Relaxed structures from a DFT study of Co on Zr's site in ZrO2 (P21/c)

They can include metastable forms and reference structures, such as a clean host or a free molecule. Learned potentials proposed many of the starting structures, and made any amorphous part.

A periodic cell (CoO48Zr23, charge +2, atomic moments summing to 0.9 μB), relaxed in r2SCAN:
72
Lattice="6.0144 -5.2253 -5.2696 6.0144 5.2253 -5.2696 3.4302 0 10.5104" pbc="T T T"
O 8.599 0.903 -7.114
Zr 10.294 -0.293 -6.804
Zr 7.374 -2.809 -6.392
Zr 7.4 2.345 -6.405
O 9.07 -1.715 -6.015
O 10.968 1.265 -5.392
O 6.231 -1.268 -5.159
O 11.438 -1.27 -5.11
O 6.357 3.923 -5.069
O 8.112 -3.422 -4.451
O 8.133 1.765 -4.419
Zr 9.93 2.669 -4.276
O 7.366 4.513 -4.209
Zr 9.918 -2.362 -4.119
Zr 4.677 2.78 -4.055
Co 6.849 -4.376 -3.714
Zr 6.943 0.192 -3.738
Zr 12.144 0.189 -3.74
O 8.691 -0.88 -3.432
O 5.371 -3.873 -2.754
O 5.366 1.23 -2.753
O 10.577 1.317 -2.767
O 5.852 -1.377 -2.536
O 11.047 -1.343 -2.496
O 5.667 3.704 -2.415
O 7.711 -4.347 -2.054
O 12.897 0.934 -1.851
O 2.564 0.903 -1.801
O 7.708 0.864 -1.824
Zr 4.282 -0.225 -1.514
Zr 9.433 -0.218 -1.533
Zr 14.574 -0.183 -1.535
Zr 6.546 -2.812 -1.12
Zr 6.514 2.362 -1.103
O 8.206 3.547 -0.854
O 8.261 -1.752 -0.822
O 3.082 -1.72 -0.747
O 4.918 1.257 -0.087
O 10.074 1.285 -0.147
O 5.462 -1.303 0.098
O 10.568 -1.271 0.114
O 7.341 -3.591 0.702
O 12.407 1.713 0.736
O 7.263 1.723 0.825
Zr 8.988 -2.38 1.108
Zr 8.99 2.818 1.097
Zr 6.053 0.228 1.526
Zr 11.23 0.212 1.503
O 7.721 -0.947 1.844
O 12.909 -0.914 1.822
O 7.828 4.329 1.848
O 9.651 -3.875 2.528
O 9.652 1.331 2.488
O 4.607 -1.301 2.628
O 4.474 1.356 2.55
O 10.11 -1.326 2.732
O 10.134 3.876 2.779
O 6.807 0.874 3.433
Zr 8.549 -0.207 3.727
Zr 3.391 -0.118 3.847
Zr 5.606 -2.824 4.148
Zr 5.7 2.414 4.184
O 7.301 -1.686 4.453
O 7.487 3.481 4.499
O 9.26 1.286 5.127
O 9.278 -3.96 5.194
O 4.092 1.28 5.178
O 4.546 -1.26 5.381
O 6.405 1.713 6.089
Zr 8.071 -2.357 6.329
Zr 5.212 0.21 6.83
O 6.897 -0.923 7.129

A periodic cell (CoO48Zr23, charge -3, atomic moments summing to 2 μB), relaxed in r2SCAN:
72
Lattice="6.0144 -5.2253 -5.2696 6.0144 5.2253 -5.2696 3.4302 0 10.5104" pbc="T T T"
O 8.479 0.852 -7.07
Zr 10.292 -0.19 -6.84
Zr 7.31 2.45 -6.379
Zr 7.334 -2.871 -6.329
O 9.07 -1.731 -6.122
O 10.894 1.27 -5.362
O 6.188 3.918 -5.297
O 11.399 -1.251 -5.171
O 6.245 -1.237 -5.165
O 8.042 -3.399 -4.442
O 8.051 1.795 -4.447
Zr 9.746 -2.391 -4.207
Zr 9.806 2.881 -4.174
Zr 6.89 0.246 -3.766
Zr 12.036 0.246 -3.756
O 8.646 -0.802 -3.485
Co 7.106 -4.907 -3.336
O 5.317 1.35 -2.786
O 5.225 -3.826 -2.69
O 10.444 1.372 -2.749
O 5.838 -1.318 -2.555
O 10.943 -1.321 -2.536
O 5.776 3.843 -2.515
O 2.51 0.866 -1.848
O 7.624 0.862 -1.817
O 12.763 0.86 -1.825
Zr 4.233 -0.219 -1.575
Zr 14.568 -0.184 -1.553
O 7.623 -4.37 -1.453
Zr 9.376 -0.199 -1.547
Zr 6.435 -2.822 -1.119
Zr 6.439 2.415 -1.14
O 3.077 -1.76 -0.876
O 8.221 3.423 -0.88
O 8.211 -1.734 -0.849
O 4.884 1.278 -0.15
O 10.034 1.284 -0.132
O 5.388 -1.236 0.068
O 10.526 -1.237 0.1
O 7.199 1.783 0.811
O 12.353 1.773 0.801
O 7.152 -3.361 0.926
Zr 8.949 -2.387 1.082
Zr 8.949 2.861 1.055
Zr 6.024 0.237 1.504
Zr 11.188 0.245 1.52
O 2.715 -0.833 1.757
O 7.804 -0.797 1.758
O 12.909 -0.848 1.771
O 7.774 4.393 1.762
O 9.645 -3.891 2.438
O 4.455 1.366 2.49
O 9.603 1.383 2.489
O 10.08 -1.35 2.727
O 5.04 -1.337 2.71
O 10.124 3.901 2.657
O 6.795 0.908 3.415
Zr 3.291 -0.203 3.645
Zr 8.521 -0.215 3.709
Zr 5.609 -2.808 4.133
Zr 5.604 2.417 4.139
O 7.316 -1.695 4.404
O 7.282 3.553 4.414
O 9.045 -3.826 4.964
O 4.061 1.303 5.12
O 9.173 1.268 5.107
O 4.5 -1.241 5.322
O 6.4 1.764 6.039
Zr 8.16 -2.458 6.337
Zr 8.153 2.923 6.311
Zr 5.21 0.237 6.721
O 6.938 -0.869 7.016

A periodic cell (CoO48Zr23, charge -3, atomic moments summing to 2 μB), relaxed in r2SCAN:
72
Lattice="6.0144 -5.2253 -5.2696 6.0144 5.2253 -5.2696 3.4302 0 10.5104" pbc="T T T"
O 8.462 0.822 -7.066
Zr 10.31 -0.191 -6.847
Zr 7.331 2.402 -6.393
Zr 7.362 -2.883 -6.322
O 9.072 -1.706 -6.109
O 10.92 1.249 -5.332
O 6.254 -1.258 -5.165
O 11.429 -1.256 -5.157
O 6.214 3.883 -5.247
O 8.117 -3.407 -4.462
O 8.074 1.771 -4.458
Zr 9.803 -2.37 -4.211
Zr 9.818 2.874 -4.171
Zr 6.905 0.22 -3.774
Zr 12.05 0.241 -3.737
O 8.662 -0.825 -3.473
O 5.342 1.304 -2.802
O 10.463 1.37 -2.74
O 5.124 -3.761 -2.607
O 5.873 -1.324 -2.55
O 10.966 -1.319 -2.528
O 5.693 3.774 -2.484
O 2.588 0.914 -1.901
O 7.652 0.874 -1.829
O 12.79 0.869 -1.817
O 7.65 -4.33 -1.64
Zr 4.257 -0.232 -1.579
Zr 9.38 -0.212 -1.541
Zr 14.58 -0.194 -1.544
Zr 6.451 -2.866 -1.138
Zr 6.454 2.402 -1.142
O 3.086 -1.771 -0.875
O 8.213 3.451 -0.864
O 8.213 -1.726 -0.832
O 4.903 1.272 -0.154
O 10.028 1.275 -0.131
O 10.541 -1.251 0.095
O 5.389 -1.247 0.083
Co 1.182 0.142 0.815
O 7.214 1.77 0.818
O 12.33 1.779 0.814
O 7.192 -3.412 0.884
Zr 8.961 -2.396 1.077
Zr 8.958 2.856 1.065
Zr 6.035 0.226 1.504
Zr 11.188 0.23 1.515
O 12.909 -0.848 1.748
O 2.704 -0.833 1.755
O 7.796 -0.83 1.768
O 7.794 4.388 1.778
O 9.652 -3.906 2.469
O 4.486 1.373 2.486
O 9.598 1.368 2.486
O 10.083 -1.367 2.717
O 5.008 -1.339 2.717
O 10.138 3.891 2.682
O 6.803 0.883 3.423
Zr 3.275 -0.183 3.636
Zr 8.53 -0.238 3.714
Zr 5.606 -2.808 4.146
Zr 5.62 2.402 4.132
O 7.321 -1.711 4.409
O 7.324 3.514 4.405
O 9.03 -3.858 5.059
O 4.055 1.293 5.121
O 9.187 1.251 5.104
O 4.503 -1.248 5.332
O 6.393 1.752 6.029
Zr 8.129 2.879 6.339
Zr 8.149 -2.463 6.367
Zr 5.215 0.224 6.733
O 6.939 -0.877 7.022

A periodic cell (CoO96Zr47, charge -1, atomic moments summing to 3.9 μB), relaxed in r2SCAN:
144
Lattice="-4.2916 10.4506 -5.2504 -4.2916 -10.4506 -5.2504 -6.8758 0 10.5295" pbc="T T T"
Co -7.528 0.251 -8.899
O -9.21 1.315 -7.999
O -8.781 -1.384 -7.737
O -6.92 -4.355 -7.061
O -6.891 0.887 -7.061
Zr -10.298 -0.218 -6.8
Zr -8.109 -2.832 -6.356
Zr -8.103 2.374 -6.376
O -6.373 -1.746 -6.054
O -6.368 3.485 -6.063
O -4.595 -9.112 -5.441
O -4.532 -3.955 -5.365
O -9.676 1.27 -5.361
O -4.524 1.264 -5.365
O -4.524 6.493 -5.364
O -9.192 -1.269 -5.118
O -7.352 -3.487 -4.418
O -7.349 1.727 -4.436
O -7.338 6.967 -4.423
Zr -5.582 -7.672 -4.145
Zr -10.769 -2.396 -4.142
Zr -5.622 -2.398 -4.139
Zr -5.623 2.822 -4.148
Zr -5.566 8.105 -4.139
Zr -8.521 -5.017 -3.715
Zr -3.391 -5.007 -3.728
Zr -8.539 0.218 -3.717
Zr -3.376 0.211 -3.718
Zr -3.386 5.438 -3.727
Zr -8.526 5.453 -3.723
O -6.796 -6.11 -3.433
O -11.953 -0.877 -3.425
O -6.806 -0.874 -3.43
O -6.806 4.343 -3.434
O -10.109 -3.886 -2.725
O -4.954 -3.887 -2.733
O -10.112 1.344 -2.727
O -4.963 1.335 -2.737
O -4.955 6.549 -2.74
O -4.469 -6.575 -2.507
O -9.63 -1.349 -2.492
O -4.478 -1.349 -2.499
O -9.632 3.878 -2.491
O -4.477 3.873 -2.508
O -7.783 -4.36 -1.791
O -2.627 -4.355 -1.805
O -12.931 0.869 -1.795
O -7.788 0.87 -1.792
O -2.641 0.865 -1.805
O -7.783 6.088 -1.794
Zr -6.046 -5.451 -1.521
Zr -11.208 -0.224 -1.506
Zr -6.053 -0.222 -1.512
Zr -6.046 5.002 -1.518
Zr -8.973 -2.838 -1.084
Zr -3.796 -2.831 -1.08
Zr -8.974 2.393 -1.082
Zr -3.807 2.389 -1.094
Zr -8.958 7.617 -1.086
O -7.236 -6.963 -0.801
O -12.381 -1.749 -0.794
O -7.24 -1.746 -0.804
O -2.078 -1.729 -0.808
O -7.24 3.482 -0.804
O -2.095 3.493 -0.813
O -7.229 8.709 -0.807
O -10.546 -3.961 -0.095
O -5.385 -3.956 -0.104
O -10.55 1.262 -0.094
O -5.395 1.266 -0.107
O -10.543 6.487 -0.098
O -5.387 6.488 -0.108
O -10.062 -6.494 0.132
O -4.905 -6.492 0.122
O -10.063 -1.27 0.139
O -4.913 -1.27 0.127
O -10.074 3.948 0.143
O -4.912 3.954 0.126
O -8.209 -8.71 0.827
O -13.367 -3.499 0.839
O -8.217 -3.492 0.836
O -8.219 1.737 0.835
O -3.068 1.741 0.826
O -8.214 6.962 0.833
O -13.429 1.708 0.862
Zr -6.475 -7.616 1.111
Zr -11.661 -2.386 1.126
Zr -6.483 -2.401 1.115
Zr -11.672 2.812 1.132
Zr -6.483 2.83 1.113
Zr -9.408 -5.01 1.548
Zr -9.402 0.215 1.543
Zr -4.241 0.219 1.537
Zr -9.408 5.445 1.549
O -7.673 -6.105 1.834
O -12.869 -0.886 1.845
O -7.67 -0.878 1.823
O -2.527 -0.879 1.816
O -12.828 4.346 1.841
O -7.673 4.351 1.823
O -10.977 -3.881 2.536
O -5.82 -3.885 2.525
O -10.975 1.336 2.531
O -5.824 1.342 2.522
O -10.981 6.574 2.535
O -10.498 -6.578 2.765
O -5.343 -1.35 2.754
O -10.51 -1.344 2.758
O -10.5 3.873 2.765
O -5.342 3.878 2.753
O -10.481 9.108 2.75
O -3.484 0.877 3.447
O -8.651 -4.36 3.469
O -8.649 0.865 3.463
O -8.654 6.099 3.466
Zr -6.913 -0.224 3.74
Zr -6.921 5.009 3.743
Zr -12.071 -5.455 3.761
Zr -6.92 -5.458 3.753
Zr -12.083 -0.224 3.753
Zr -12.065 5.006 3.761
Zr -9.856 -8.09 4.182
Zr -9.837 -2.834 4.173
Zr -9.832 2.388 4.173
Zr -4.669 2.387 4.157
Zr -9.846 7.647 4.186
O -8.099 3.479 4.45
O -8.112 -6.98 4.476
O -8.102 -1.743 4.45
O -6.246 1.264 5.143
O -10.918 -6.482 5.395
O -10.92 -1.277 5.4
O -5.77 -1.271 5.378
O -10.921 3.951 5.395
O -10.907 9.213 5.392
O -9.078 -3.489 6.092
O -9.074 1.736 6.091
Zr -7.346 -2.39 6.375
Zr -7.34 2.828 6.371
Zr -5.1 0.216 6.784
O -8.523 -0.876 7.086
O -8.527 4.343 7.085
O -6.67 1.333 7.758
Zr -7.748 -0.207 9.036

A periodic cell (CoO96Zr47, charge +1, atomic moments summing to 1.9 μB), relaxed in r2SCAN:
144
Lattice="-4.2916 10.4506 -5.2504 -4.2916 -10.4506 -5.2504 -6.8758 0 10.5295" pbc="T T T"
Co -7.552 0.099 -8.665
O -9.126 1.244 -8.082
O -8.633 -1.272 -7.758
O -6.917 -4.326 -7.067
O -6.96 0.777 -7.051
Zr -10.334 -0.211 -6.777
Zr -8.127 2.406 -6.366
Zr -8.081 -2.829 -6.318
O -6.377 3.453 -6.074
O -6.357 -1.74 -6.015
O -4.696 -8.969 -5.593
O -4.534 -3.959 -5.351
O -9.687 1.287 -5.39
O -4.539 1.262 -5.358
O -4.525 6.536 -5.354
O -9.197 -1.261 -5.134
O -7.343 1.712 -4.468
O -7.346 -3.493 -4.414
O -7.329 6.98 -4.42
Zr -5.603 -7.659 -4.174
Zr -10.77 -2.391 -4.134
Zr -5.616 -2.403 -4.111
Zr -5.633 2.836 -4.137
Zr -5.57 8.132 -4.143
Zr -8.532 -5.02 -3.707
Zr -3.397 -5.019 -3.717
Zr -8.534 0.214 -3.718
Zr -3.385 0.221 -3.707
Zr -8.536 5.466 -3.711
Zr -3.402 5.457 -3.715
O -6.815 -6.118 -3.417
O -11.966 -0.881 -3.405
O -6.808 -0.878 -3.417
O -6.817 4.354 -3.434
O -10.116 -3.88 -2.717
O -4.947 -3.894 -2.717
O -10.112 1.34 -2.735
O -4.979 1.354 -2.733
O -4.957 6.632 -2.714
O -4.507 -6.603 -2.505
O -9.632 -1.342 -2.496
O -4.475 -1.346 -2.487
O -9.651 3.881 -2.477
O -4.491 3.905 -2.5
O -2.623 -4.363 -1.798
O -7.79 -4.349 -1.787
O -12.956 0.885 -1.768
O -7.787 0.878 -1.8
O -2.659 0.889 -1.821
O -7.789 6.106 -1.794
Zr -6.066 -5.445 -1.513
Zr -11.22 -0.212 -1.504
Zr -6.053 -0.219 -1.502
Zr -6.061 5.021 -1.506
Zr -8.973 -2.826 -1.082
Zr -3.789 -2.827 -1.068
Zr -8.968 2.388 -1.092
Zr -3.832 2.407 -1.089
Zr -8.978 7.618 -1.082
O -7.257 -6.943 -0.774
O -12.398 -1.723 -0.763
O -7.242 -1.738 -0.79
O -2.041 -1.724 -0.799
O -7.256 3.495 -0.8
O -2.149 3.56 -0.783
O -7.237 8.724 -0.8
O -12.453 3.421 -0.676
O -5.38 -3.95 -0.095
O -10.563 -3.942 -0.085
O -10.576 1.274 -0.085
O -5.402 1.274 -0.098
O -10.549 6.477 -0.089
O -5.383 6.497 -0.095
O -10.076 -6.482 0.129
O -4.905 -6.494 0.125
O -10.072 -1.264 0.14
O -4.904 -1.267 0.138
O -4.933 3.958 0.133
O -10.092 3.944 0.163
O -8.214 -8.724 0.825
O -13.371 -3.486 0.843
O -8.219 -3.496 0.844
O -8.238 1.743 0.837
O -3.06 1.723 0.812
O -8.216 6.975 0.833
O -13.664 1.353 0.97
Zr -6.488 -7.617 1.118
Zr -11.653 -2.409 1.118
Zr -6.484 -2.399 1.124
Zr -6.495 2.835 1.12
Zr -11.59 2.844 1.156
Zr -9.406 -5.006 1.546
Zr -9.406 0.211 1.538
Zr -4.249 0.223 1.539
Zr -9.398 5.472 1.552
O -7.682 -0.876 1.831
O -7.682 4.362 1.831
O -7.705 -6.141 1.878
O -12.899 -0.92 1.928
O -2.511 -0.887 1.855
O -12.877 4.244 1.881
O -10.973 -3.887 2.539
O -5.844 -3.892 2.541
O -11.025 1.331 2.535
O -5.821 1.339 2.522
O -10.991 6.561 2.543
O -10.524 -6.582 2.754
O -10.531 -1.352 2.764
O -5.351 -1.344 2.766
O -10.498 3.878 2.758
O -5.356 3.882 2.758
O -10.504 9.111 2.796
O -3.459 0.908 3.436
O -8.667 -4.388 3.487
O -8.681 0.862 3.462
O -8.656 6.134 3.464
Zr -6.929 -0.222 3.749
Zr -6.923 5.022 3.74
Zr -6.947 -5.476 3.772
Zr -12.09 -5.438 3.765
Zr -12.018 -0.255 3.805
Zr -12.07 5.011 3.771
Zr -9.922 -8.065 4.11
Zr -9.831 -2.853 4.188
Zr -9.839 2.394 4.182
Zr -4.682 2.397 4.16
Zr -9.835 7.652 4.192
O -8.116 3.496 4.444
O -8.111 -1.752 4.463
O -6.254 1.271 5.127
O -10.915 -6.483 5.395
O -10.902 -1.286 5.414
O -5.787 -1.274 5.395
O -10.944 3.973 5.393
O -10.905 9.379 5.496
O -9.068 -3.522 6.1
O -9.09 1.745 6.082
Zr -7.359 -2.389 6.397
Zr -7.365 2.84 6.351
Zr -5.106 0.21 6.781
O -8.535 -0.87 7.096
O -8.549 4.356 7.088
O -6.669 1.335 7.708
Zr -7.77 -0.162 9.031

A periodic cell (CoO96Zr47, charge +3), relaxed in r2SCAN:
144
Lattice="-4.2916 10.4506 -5.2504 -4.2916 -10.4506 -5.2504 -6.8758 0 10.5295" pbc="T T T"
Co -7.739 0.862 -8.96
O -9.169 1.355 -8.054
O -8.989 -1.52 -7.644
O -6.905 0.869 -7.305
O -6.917 -4.353 -7.072
Zr -10.377 -0.288 -6.739
Zr -8.129 -2.86 -6.339
Zr -8.094 2.427 -6.321
O -6.416 -1.679 -6.123
O -6.37 3.487 -6.063
O -4.541 -3.94 -5.386
O -9.658 1.263 -5.399
O -4.488 6.525 -5.368
O -4.451 -9.2 -5.324
O -4.524 1.275 -5.346
O -9.226 -1.287 -5.078
O -9.182 3.925 -5.133
O -7.278 1.636 -4.533
O -7.346 -3.492 -4.43
O -7.374 6.937 -4.413
Zr -5.689 -7.555 -4.204
Zr -5.626 -2.41 -4.15
Zr -10.782 -2.401 -4.107
Zr -5.621 2.84 -4.131
Zr -5.702 7.996 -4.038
Zr -8.556 -5.004 -3.728
Zr -3.392 -5.009 -3.732
Zr -8.53 0.193 -3.727
Zr -3.382 0.215 -3.721
Zr -8.565 5.416 -3.7
Zr -3.387 5.429 -3.724
O -6.822 -6.091 -3.438
O -6.799 -0.9 -3.43
O -6.847 4.297 -3.418
O -12.011 -0.929 -3.345
O -10.107 -3.895 -2.715
O -4.946 -3.881 -2.741
O -10.108 1.318 -2.739
O -4.956 1.333 -2.735
O -4.977 6.461 -2.744
O -4.492 -6.59 -2.52
O -4.454 -1.35 -2.501
O -9.637 -1.349 -2.488
O -9.638 3.86 -2.496
O -4.479 3.864 -2.516
O -7.77 -4.351 -1.816
O -2.614 -4.335 -1.813
O -12.936 0.905 -1.768
O -7.766 0.88 -1.829
O -2.622 0.887 -1.823
O -7.788 6.107 -1.799
Zr -6.054 -5.446 -1.514
Zr -11.204 -0.214 -1.499
Zr -6.041 -0.226 -1.521
Zr -6.069 4.99 -1.508
Zr -8.92 -2.825 -1.111
Zr -3.8 -2.827 -1.089
Zr -8.96 2.372 -1.101
Zr -3.849 2.393 -1.108
Zr -8.992 7.61 -1.081
O -7.247 -6.949 -0.783
O -7.227 -1.733 -0.796
O -7.251 3.466 -0.794
O -2.092 3.487 -0.844
O -12.444 -1.653 -0.666
O -1.978 -1.749 -0.748
O -7.305 8.754 -0.735
O -10.535 -3.963 -0.104
O -5.377 -3.969 -0.112
O -10.577 1.274 -0.079
O -5.398 1.263 -0.106
O -10.554 6.489 -0.095
O -5.411 6.485 -0.096
O -10.055 -6.496 0.115
O -10.041 -1.288 0.117
O -4.9 -1.279 0.125
O -4.913 3.944 0.114
O -10.041 3.962 0.138
O -8.2 -8.766 0.818
O -8.203 -3.514 0.811
O -8.235 1.71 0.829
O -3.046 1.717 0.784
O -8.217 6.953 0.83
O -13.366 -3.43 0.883
O -13.467 1.907 0.898
Zr -11.54 -2.563 1.015
Zr -6.484 -7.653 1.104
Zr -6.484 -2.4 1.121
Zr -6.488 2.81 1.109
O -14.271 -0.738 1.171
Zr -11.542 2.892 1.163
Zr -9.348 -5.044 1.541
Zr -9.418 0.213 1.533
Zr -4.263 0.222 1.535
Zr -9.373 5.451 1.53
O -2.579 -0.901 1.839
O -7.662 4.334 1.831
O -7.673 -6.154 1.861
O -7.737 -0.93 1.853
O -12.815 4.346 1.851
O -10.924 -3.914 2.524
O -5.838 -3.899 2.525
O -5.846 1.325 2.529
O -11.028 1.354 2.539
O -10.955 6.552 2.526
O -10.862 -1.311 2.647
O -10.489 -6.577 2.734
O -5.325 3.859 2.737
O -5.373 -1.348 2.764
O -10.467 3.892 2.765
O -10.518 9.097 2.83
O -3.452 0.925 3.402
O -8.637 -4.356 3.464
O -8.707 0.836 3.459
O -8.595 6.113 3.464
Zr -12.071 -5.43 3.725
Zr -6.877 4.963 3.717
Zr -6.914 -5.453 3.753
Zr -6.939 -0.228 3.752
Zr -12.064 5.027 3.761
Zr -12.079 -0.138 3.863
Zr -9.836 -8.015 4.106
Zr -9.789 7.566 4.138
Zr -9.848 -2.845 4.17
Zr -9.814 2.402 4.178
Zr -4.67 2.373 4.16
O -8.091 3.471 4.436
O -8.101 -6.975 4.51
O -8.159 -1.724 4.469
O -6.255 1.259 5.156
O -10.942 -6.473 5.363
O -10.931 -1.26 5.381
O -5.814 -1.281 5.408
O -10.934 3.958 5.389
O -10.84 9.155 5.5
O -9.09 -3.503 6.061
O -9.077 1.736 6.085
Zr -7.361 -2.407 6.382
Zr -7.343 2.826 6.353
Zr -5.117 0.201 6.809
O -8.54 -0.886 7.109
O -8.517 4.363 7.059
O -6.698 1.343 7.787
Zr -7.813 -0.187 8.987

A periodic cell (CoO96Zr47, charge -3, atomic moments summing to 2 μB), relaxed in r2SCAN:
144
Lattice="-4.2916 10.4506 -5.2504 -4.2916 -10.4506 -5.2504 -6.8758 0 10.5295" pbc="T T T"
Co -7.531 0.193 -8.662
O -8.804 -1.417 -7.739
O -6.925 -4.369 -7.069
Zr -10.283 -0.206 -6.809
O -6.918 0.896 -6.812
Zr -8.117 -2.842 -6.374
Zr -8.13 2.384 -6.363
O -6.372 -1.794 -6.083
O -6.378 3.509 -6.061
O -4.675 -9.067 -5.51
O -4.532 -3.957 -5.37
O -4.512 1.274 -5.36
O -4.534 6.475 -5.372
O -9.697 1.261 -5.318
O -9.187 -1.268 -5.127
O -7.36 -3.489 -4.417
O -7.344 6.977 -4.432
O -7.405 1.813 -4.345
Zr -10.765 -2.393 -4.155
Zr -5.625 -2.393 -4.163
Zr -5.628 2.821 -4.158
Zr -5.563 8.116 -4.167
Zr -5.56 -7.695 -4.145
Zr -8.514 -5.026 -3.723
Zr -3.387 -5.003 -3.736
Zr -8.541 0.23 -3.72
Zr -3.391 0.213 -3.741
Zr -3.38 5.443 -3.741
Zr -8.52 5.461 -3.732
O -6.803 -0.857 -3.457
O -6.795 -6.117 -3.437
O -11.937 -0.867 -3.446
O -6.794 4.373 -3.445
O -4.96 6.539 -2.758
O -5.09 -9.054 -2.654
O -10.106 -3.89 -2.74
O -4.965 -3.877 -2.745
O -10.12 1.346 -2.712
O -4.98 1.334 -2.745
O -4.444 -6.545 -2.521
O -9.625 -1.353 -2.507
O -4.488 -1.348 -2.519
O -9.625 3.879 -2.501
O -4.481 3.861 -2.518
O -7.782 -4.372 -1.796
O -2.629 -4.337 -1.813
O -12.928 0.847 -1.797
O -7.805 0.843 -1.773
O -2.66 0.861 -1.823
O -7.785 6.086 -1.795
Zr -6.04 -5.457 -1.537
Zr -11.206 -0.234 -1.503
Zr -6.055 -0.221 -1.524
Zr -6.043 5.001 -1.532
Zr -8.974 -2.846 -1.097
Zr -3.805 -2.824 -1.094
Zr -8.981 2.392 -1.08
Zr -3.802 2.385 -1.1
Zr -8.952 7.622 -1.089
O -7.23 -6.973 -0.811
O -12.354 -1.787 -0.841
O -7.229 -1.767 -0.83
O -2.136 -1.694 -0.814
O -7.234 3.47 -0.824
O -2.121 3.516 -0.816
O -7.229 8.701 -0.813
O -10.52 -3.99 -0.111
O -5.391 -3.954 -0.115
O -10.545 1.255 -0.095
O -5.401 1.265 -0.117
O -10.54 6.493 -0.1
O -5.39 6.485 -0.119
O -10.055 -6.509 0.134
O -4.918 -6.477 0.12
O -10.032 -1.279 0.11
O -4.921 -1.264 0.118
O -10.054 3.955 0.125
O -4.918 3.955 0.117
O -8.212 -8.697 0.833
O -13.372 -3.492 0.835
O -8.216 -3.489 0.834
O -8.22 1.743 0.836
O -3.083 1.747 0.826
O -8.215 6.962 0.836
O -13.405 1.797 0.859
Zr -6.472 -7.618 1.115
Zr -11.634 -2.38 1.126
Zr -6.484 -2.401 1.104
Zr -11.71 2.794 1.111
Zr -6.486 2.826 1.104
Zr -9.406 -5.02 1.549
Zr -9.417 0.206 1.544
Zr -4.237 0.217 1.531
Zr -9.415 5.435 1.548
O -7.659 -6.09 1.816
O -12.712 -0.888 1.798
O -7.649 -0.861 1.799
O -2.525 -0.872 1.808
O -12.802 4.4 1.819
O -7.666 4.352 1.807
O -10.972 -3.894 2.536
O -5.812 -3.881 2.516
O -10.97 1.341 2.537
O -5.825 1.343 2.509
O -10.975 6.586 2.531
O -5.34 -1.355 2.743
O -5.341 3.871 2.748
O -10.469 9.112 2.717
O -10.492 -6.59 2.766
O -10.397 -1.361 2.755
O -10.495 3.88 2.771
O -8.64 -4.356 3.464
O -3.52 0.839 3.466
O -8.634 0.871 3.455
O -8.658 6.072 3.464
Zr -6.909 -5.455 3.748
Zr -12.144 -0.23 3.684
Zr -6.909 -0.221 3.727
Zr -6.926 5.001 3.738
Zr -12.065 -5.467 3.757
Zr -12.065 5.004 3.752
Zr -9.837 -8.121 4.236
Zr -9.837 -2.825 4.162
Zr -9.84 2.382 4.17
Zr -4.664 2.382 4.152
Zr -9.85 7.657 4.182
O -8.089 -6.97 4.433
O -8.081 -1.746 4.441
O -8.088 3.468 4.447
O -6.24 1.261 5.132
O -10.96 9.135 5.29
O -10.92 -6.474 5.389
O -10.934 -1.272 5.378
O -5.759 -1.269 5.363
O -10.91 3.95 5.391
O -9.08 -3.467 6.089
O -9.062 1.729 6.089
Zr -7.343 -2.384 6.368
Zr -7.33 2.819 6.377
Zr -5.095 0.216 6.777
O -8.529 -0.874 7.074
O -8.521 4.34 7.075
O -6.659 1.317 7.741
Zr -7.747 -0.204 9.023
